Relaxed structures: VRh2Pt

One point defect at a time was put into VRh2Pt: Rh-on-V antisite; Rh vacancy (next to 4 Pt, 4 Rh and 4 V); Rh vacancy (next to 2 Pt, 6 Rh and 4 V). The perfect cell has 32 atoms. Its lattice was held, and the atoms relaxed.

VRh2Pt (Ama2), relaxed in PBEsol:
{"group": "Ama2", "cell": {"a": 4.301, "b": 9.374, "c": 5.39}, "sites": [["Pt", "4b", 0.25, 0.4144, 0.2481], ["Rh", "4b", 0.25, 0.1681, 0.4922], ["Rh", "4b", 0.25, 0.4172, 0.745], ["V", "4b", 0.25, 0.168, 0.0002]]}

A neutral Rh-on-V antisite in VRh2Pt (Ama2), 32-atom cell, relaxed in r2SCAN:
32
Lattice="4.3159 0 5.4222 4.3159 0 -5.4222 0 9.4307 0" pbc="T T T"
Pt 5.381 0.815 -4.057
Pt 3.237 8.624 -4.055
Rh 3.237 3.921 -4.041
Rh 5.367 5.492 -4.026
Rh 3.237 1.591 -2.661
V 5.396 3.119 -2.715
V 3.237 6.319 -2.712
Rh 5.375 7.832 -2.671
Pt 3.237 3.901 -1.353
Rh 1.082 0.791 -1.332
Rh 5.392 0.791 -1.332
Pt 7.553 3.881 -1.333
Pt 1.108 5.519 -1.348
Pt 5.366 5.519 -1.348
Rh 3.237 8.66 -1.336
Rh 7.553 8.683 -1.317
V 3.237 1.581 0.021
V 7.553 1.584 -0.023
Rh 1.084 3.133 0.045
Rh 5.39 3.133 0.045
Rh 3.237 6.309 0.03
V 1.084 7.851 -0.005
V 5.39 7.851 -0.005
Rh 7.553 6.294 0.051
Pt 3.237 8.66 1.342
Pt 5.408 0.815 1.366
Rh 3.237 3.909 1.366
Rh 5.423 5.492 1.396
V 5.394 3.119 2.707
Rh 3.237 6.294 2.731
Rh 3.237 1.58 2.752
Rh 5.415 7.832 2.752

A neutral Rh-on-V antisite in VRh2Pt (Ama2), 32-atom cell, relaxed in PBEsol:
32
Lattice="4.3009 0 5.3905 4.3009 0 -5.3905 0 9.374 0" pbc="T T T"
Pt 5.364 0.808 -4.031
Rh 3.226 3.9 -4.018
Rh 5.349 5.46 -4.006
Pt 3.226 8.573 -4.03
V 5.377 3.104 -2.697
V 3.226 6.275 -2.695
Rh 5.359 7.789 -2.657
Rh 3.226 1.579 -2.648
Rh 1.078 0.784 -1.325
Rh 5.374 0.784 -1.325
Pt 3.226 3.879 -1.343
Pt 7.527 3.86 -1.324
Pt 1.104 5.486 -1.338
Pt 5.348 5.486 -1.338
Rh 3.226 8.606 -1.328
Rh 7.527 8.627 -1.311
V 3.226 1.569 0.02
V 7.527 1.574 -0.018
Rh 1.08 3.114 0.042
Rh 5.371 3.114 0.042
Rh 3.226 6.268 0.031
Rh 7.527 6.255 0.047
V 1.079 7.806 -0.003
V 5.372 7.806 -0.003
Pt 3.226 8.606 1.337
Pt 5.388 0.808 1.359
Rh 3.226 3.889 1.36
Rh 5.403 5.46 1.385
Rh 3.226 1.57 2.734
V 5.375 3.104 2.694
Rh 3.226 6.255 2.713
Rh 5.393 7.789 2.733

A neutral Rh vacancy (next to 4 Pt, 4 Rh and 4 V) in VRh2Pt (Ama2), 32-atom cell, relaxed in r2SCAN:
31
Lattice="4.3159 0 5.4222 4.3159 0 -5.4222 0 9.4307 0" pbc="T T T"
Rh 3.237 3.928 -4.047
Rh 5.401 5.497 -4.036
Pt 3.237 8.614 -4.047
Rh 3.237 1.578 -2.679
V 5.411 3.088 -2.715
V 3.237 6.308 -2.714
Rh 5.43 7.87 -2.657
Pt 3.237 3.895 -1.352
Pt 5.409 5.512 -1.352
Rh 5.421 0.83 -1.338
Rh 3.237 8.631 -1.341
Rh 7.553 8.683 -1.322
V 3.237 1.584 0.026
V 7.553 1.567 -0.029
Rh 1.08 3.13 0.048
Rh 5.394 3.13 0.048
Rh 3.237 6.298 0.031
V 1.079 7.845 -0.003
V 5.395 7.845 -0.003
Rh 7.553 6.306 0.054
Pt 1.126 0.847 1.392
Pt 5.348 0.847 1.392
Rh 3.237 3.903 1.378
Rh 5.389 5.497 1.386
Pt 3.237 8.645 1.366
V 5.379 3.088 2.707
V 3.237 6.3 2.705
Rh 5.36 7.87 2.765
Rh 5.369 0.83 4.084
Pt 3.237 3.831 4.055
Pt 5.381 5.512 4.07

A neutral Rh vacancy (next to 4 Pt, 4 Rh and 4 V) in VRh2Pt (Ama2), 32-atom cell, relaxed in PBEsol:
31
Lattice="4.3009 0 5.3905 4.3009 0 -5.3905 0 9.374 0" pbc="T T T"
Rh 3.226 3.906 -4.024
Rh 5.38 5.463 -4.014
Pt 3.226 8.563 -4.024
Rh 3.226 1.569 -2.665
V 5.393 3.074 -2.699
V 3.226 6.266 -2.697
Rh 5.408 7.822 -2.645
Rh 5.396 0.817 -1.331
Pt 3.226 3.873 -1.341
Pt 5.386 5.479 -1.342
Rh 3.226 8.581 -1.333
Rh 7.527 8.63 -1.318
V 3.226 1.571 0.024
V 7.527 1.555 -0.023
Rh 1.075 3.11 0.044
Rh 5.377 3.11 0.044
Rh 3.226 6.259 0.033
Rh 7.527 6.266 0.047
V 1.075 7.804 0
V 5.376 7.804 0
Pt 1.117 0.838 1.383
Pt 5.334 0.838 1.383
Rh 3.226 3.883 1.369
Rh 5.372 5.463 1.376
Pt 3.226 8.596 1.363
V 5.359 3.074 2.692
V 3.226 6.257 2.692
Rh 5.344 7.822 2.746
Pt 3.226 3.821 4.035
Pt 5.366 5.479 4.049
Rh 5.357 0.817 4.059

A neutral Rh vacancy (next to 2 Pt, 6 Rh and 4 V) in VRh2Pt (Ama2), 32-atom cell, relaxed in r2SCAN:
31
Lattice="4.3159 0 5.4222 4.3159 0 -5.4222 0 9.4307 0" pbc="T T T"
Rh 3.237 3.93 -4.048
Rh 5.381 5.518 -4.043
Rh 3.237 1.577 -2.694
V 5.398 3.128 -2.719
V 3.237 6.33 -2.723
Rh 5.41 7.848 -2.618
Pt 3.237 3.903 -1.351
Pt 7.553 3.904 -1.352
Rh 1.061 0.747 -1.29
Rh 5.413 0.747 -1.29
Pt 1.082 5.525 -1.346
Pt 5.392 5.525 -1.346
Rh 3.237 8.648 -1.322
V 7.553 1.55 -0.022
V 3.237 1.583 -0.022
Rh 1.076 3.12 0.042
Rh 5.398 3.12 0.042
Rh 3.237 6.309 0.048
Rh 7.553 6.325 0.002
V 1.066 7.869 -0.047
V 5.408 7.869 -0.047
Pt 7.553 8.657 1.288
Pt 1.109 0.792 1.388
Pt 5.365 0.792 1.388
Rh 3.237 3.942 1.386
Rh 5.409 5.518 1.379
Pt 3.237 8.604 1.414
V 5.391 3.128 2.703
V 3.237 6.332 2.727
Rh 3.237 1.556 2.78
Rh 5.38 7.848 2.805

A neutral Rh vacancy (next to 2 Pt, 6 Rh and 4 V) in VRh2Pt (Ama2), 32-atom cell, relaxed in PBEsol:
31
Lattice="4.3009 0 5.3905 4.3009 0 -5.3905 0 9.374 0" pbc="T T T"
Rh 3.226 3.906 -4.027
Rh 5.365 5.48 -4.02
Rh 3.226 1.567 -2.679
V 5.38 3.111 -2.699
V 3.226 6.286 -2.706
Rh 5.39 7.803 -2.61
Rh 1.06 0.746 -1.292
Rh 5.391 0.746 -1.292
Pt 3.226 3.883 -1.343
Pt 7.527 3.882 -1.343
Pt 1.076 5.494 -1.337
Pt 5.375 5.494 -1.337
Rh 3.226 8.595 -1.313
V 7.527 1.541 -0.018
V 3.226 1.571 -0.019
Rh 1.073 3.104 0.04
Rh 5.379 3.104 0.04
Rh 3.226 6.269 0.047
Rh 7.527 6.284 0.007
V 1.064 7.821 -0.039
V 5.388 7.821 -0.039
Pt 7.527 8.603 1.294
Pt 1.101 0.786 1.376
Pt 5.35 0.786 1.376
Rh 3.226 3.918 1.376
Rh 5.388 5.48 1.371
Pt 3.226 8.557 1.403
V 5.373 3.111 2.692
V 3.226 6.288 2.711
Rh 3.226 1.546 2.757
Rh 5.363 7.803 2.78
